Computed properties of Pd2CuSn4 (R-3m)

The starting structure is a calculated one from the Alexandria database (agm002209300).

We optimised the atoms and lattice with plane-wave r2SCAN in our DFT code, keeping the symmetry. For comparison we relaxed it with the hybrid HSE06 (our DFT code), PBEsol (our DFT code) and the machine-learned potential PET-MAD-S 1.6.

Computing times, on virtual CPUs of a shared AMD EPYC server
Method | k-points | One run
r2SCAN (our DFT code) | 10×10×10 | 2.3 min on 1 CPU
r2SCAN (VASP) | 10×10×10 | not given
PBEsol (our DFT code) | 10×10×10 | 82 s on 1 CPU
r2SCAN+SOC (our DFT code) | 10×10×10 | 3 min on 4 CPUs
HSE06 (our DFT code) | 8×8×8 | 76 s on 12 CPUs
PET-MAD-S 1.6 | n/a | under 1 s on 1 CPU
One run is the wall time to compute the 7-atom cell from scratch, at fixed geometry with those k-points, plus any analysis of its bands, orbitals and charges, which differs between methods.

HSE06 tends to make a metal's bands too wide and its moments too large, so a GGA is often nearer to measurement. The density of states is a broadened average over interpolated bands, and can be 20% or more from the value at the Fermi level itself.

data_Pd2CuSn4
_symmetry_space_group_name_H-M 'R-3m'
_symmetry_Int_Tables_number 166
_cell_length_a 4.304
_cell_length_b 4.304
_cell_length_c 27.216
_cell_angle_alpha 90
_cell_angle_beta 90
_cell_angle_gamma 120
loop_
_atom_site_label
_atom_site_fract_x
_atom_site_fract_y
_atom_site_fract_z
Cu1 0 0 0
Pd1 0 0 0.0953
Sn1 0 0 0.2004
Sn2 0 0 0.3791

Formation energy (eV/atom): r2SCAN gives −0.271, HSE06 gives −0.371, PBEsol gives −0.347, PET-MAD-S 1.6 gives −0.266
Volume per atom (Å³): r2SCAN gives 20.79, HSE06 gives 20.79, PBEsol gives 20.44, PET-MAD-S 1.6 gives 20.89
Bulk modulus (GPa): HSE06 gives 89, PBEsol gives 96, PET-MAD-S 1.6 gives 85
Density of states at E_F (states/eV per atom): r2SCAN gives 0.35, HSE06 gives 0.29, PBEsol gives 0.37
Shear modulus (GPa): HSE06 gives 34, PET-MAD-S 1.6 gives 24
Debye temperature from elasticity (K): HSE06 gives 243, PET-MAD-S 1.6 gives 204

It has no band gap in r2SCAN. It has none in HSE06 either. GAM in the program VASP disagrees on the volume per atom, giving 22.58 Å³.

At 0 K, PBEsol finds no imaginary vibration at the zone centre.